Crystal record: Y2Ru3Ag (R-3m)

This crystal was derived from Y2Ru3Cu (R-3m) by replacing Cu by Ag.

r2SCAN: meta-GGA DFT (VASP), gave the structure
PBEsol: plane-wave DFT (VASP), relaxed for itself
PET-OMat-S: machine-learned potential, relaxed for itself
BEEF-vdW: plane-wave DFT (VASP), relaxed for itself

Computing times, on virtual CPUs of a shared Intel Xeon server
Method | k-points | One run
r2SCAN (VASP) | 9×9×9 | 3.2 min on 8 CPUs
PBEsol (VASP) | 9×9×9 | 97 s on 2 CPUs
BEEF-vdW (VASP) | 9×9×9 | 3.7 min on 2 CPUs
PET-OMat-S | n/a | under 1 s on 1 CPU
One run is the wall time to compute the 6-atom cell from scratch, at fixed geometry with those k-points, plus any analysis of its bands, orbitals and charges, which differs between methods.

BEEF-vdW is a GGA with nonlocal correlation for dispersion forces, fitted with surface chemistry in mind. The density of states is a broadened average over interpolated bands, and can be 20% or more from the value at the Fermi level itself.

Property | r2SCAN | PBEsol | PET-OMat-S | BEEF-vdW
Formation energy (eV/atom) | −0.219 | −0.183 | −0.191 | −0.188
Volume per atom (Å³) | 18.35 | 17.82 | 18.54 | 18.82
Bulk modulus (GPa) | n/a | n/a | 137 | n/a
Density of states at E_F (states/eV per atom) | 1.04 | 1.09 | n/a | 1.20

It has no band gap in r2SCAN, and the states at the Fermi level are mainly Ru d.

At 0 K, PET-OMat-S finds no imaginary vibration in a supercell of 48 atoms.

data_Y2Ru3Ag
_symmetry_space_group_name_H-M 'R-3m'
_symmetry_Int_Tables_number 166
_cell_length_a 5.275
_cell_length_b 5.275
_cell_length_c 13.707
_cell_angle_alpha 90
_cell_angle_beta 90
_cell_angle_gamma 120
loop_
_atom_site_label
_atom_site_fract_x
_atom_site_fract_y
_atom_site_fract_z
Ag1 0 0 0
Y1 0 0 0.3822
Ru1 0 0.5 0.5